Relaxed structures: FeCrSiGe

Biaxial strain was applied to FeCrSiGe in the (100) plane. Positive strain is tensile. Indices refer to the conventional cell of the ordered crystal (P21). The atoms and the rest of the lattice relaxed, so that the only stress is the imposed one.

FeCrSiGe (P21), -0.5% biaxial strain in the (100) plane, spin-polarized, relaxed in PBEsol (VASP):
{"group": "P2_1", "cell": {"a": 4.564, "b": 4.52, "c": 4.599, "beta": 91.22}, "sites": [["Cr", "2a", 0.3672, 0.3639, 0.3963], ["Fe", "2a", 0.1344, 0.6379, 0.879], ["Ge", "2a", 0.3371, 0.1542, 0.909], ["Si", "2a", 0.146, 0.844, 0.4075]]}

FeCrSiGe (P21), +0.5% biaxial strain in the (100) plane, spin-polarized, relaxed in PBEsol (VASP):
{"group": "P2_1", "cell": {"a": 4.568, "b": 4.565, "c": 4.61, "beta": 91.22}, "sites": [["Cr", "2a", 0.3963, 0.6344, 0.3671], ["Fe", "2a", 0.121, 0.8635, 0.8658], ["Ge", "2a", 0.0907, 0.3464, 0.6637], ["Si", "2a", 0.4071, 0.1557, 0.1475]]}

FeCrSiGe (P21), +1% biaxial strain in the (100) plane, spin-polarized, relaxed in PBEsol (VASP):
{"group": "P2_1", "cell": {"a": 4.553, "b": 4.588, "c": 4.633, "beta": 91.22}, "sites": [["Cr", "2a", 0.3964, 0.1336, 0.3671], ["Fe", "2a", 0.121, 0.3641, 0.866], ["Ge", "2a", 0.0906, 0.8467, 0.6641], ["Si", "2a", 0.4069, 0.6556, 0.1481]]}

FeCrSiGe (P21), +1% biaxial strain in the (100) plane, other dimensions held, spin-polarized, relaxed in PBEsol (VASP):
{"group": "P2_1", "cell": {"a": 4.583, "b": 4.588, "c": 4.633, "beta": 91.23}, "sites": [["Cr", "2a", 0.396, 0.1339, 0.3673], ["Fe", "2a", 0.1217, 0.3641, 0.8665], ["Ge", "2a", 0.0908, 0.8462, 0.6638], ["Si", "2a", 0.4074, 0.6558, 0.148]]}
